Tetragonal Ag2Si from first principles

Ag2Si was modelled from Mg2Si (P4/nmm) by replacing Mg by Ag.

How was it computed?
VASP relaxed the cell in r2SCAN, with PBE PAW potentials (Si, Ag), a 450 eV cutoff, Gaussian smearing of 0.1 eV. A copy was also relaxed with the hybrid HSE06 (VASP), PBEsol (VASP) and the machine-learned potential PET-OMAD-S.

Computing times, on virtual CPUs of a shared Intel Xeon server
Method | k-points | One run
r2SCAN (VASP) | 9×9×6 | not given
r2SCAN (GPAW) | 9×9×6 | 2.2 min on 6 CPUs
PBEsol (VASP) | 9×9×6 | not given
LAK (VASP) | 9×9×6 | not given
HSE12s (VASP) | 8×8×6 | not given
HSE06 (VASP) | 8×8×6 | not given
PET-OMAD-S | n/a | under 1 s on 1 CPU
One run is the wall time to compute the 6-atom cell from scratch, at fixed geometry with those k-points, plus any analysis of its bands, orbitals and charges, which differs between methods. HSE06 (VASP) takes its exact exchange from every second k-point along each axis.

HSE06 tends to make a metal's bands too wide and its moments too large, so a GGA is often nearer to measurement. The density of states is a broadened average over interpolated bands, and can be 20% or more from the value at the Fermi level itself.

Where are the atoms?
The crystal is tetragonal, P4/nmm (No. 129, origin choice 1), with a = 3.999 Å, c = 6.507 Å. Its sites are Ag 2a (0, 0, 0), 2c (1/2, 0, 0.334); Si 2c (0, 1/2, 0.281).

What does the calculation predict?
Property | Method and value
Formation energy (eV/atom) | r2SCAN gives 0.329, HSE06 gives 0.340, PBEsol gives 0.217, PET-OMAD-S gives 0.210
Volume per atom (Å³) | r2SCAN gives 17.35, HSE06 gives 17.50, PBEsol gives 16.76, PET-OMAD-S gives 16.75
Density of states at E_F (states/eV per atom) | r2SCAN gives 0.40, HSE06 gives 0.32, PBEsol gives 0.40
Highest phonon at Γ (cm⁻¹) | PBEsol gives 299, PET-OMAD-S gives 311

It has no band gap in r2SCAN, and the states at the Fermi level are mainly Ag d and Si p. It has none in HSE12s or HSE06 either. Local-orbital vdW-DF2 in the program SIESTA disagrees on the volume per atom, giving 20.32 Å³.

What is known of its stability?
At 0 K, PBEsol finds it unstable against strain, though vdW-DF3-opt1 in the program Quantum ESPRESSO finds no imaginary vibration at the zone centre. In r2SCAN it is unstable against its elements.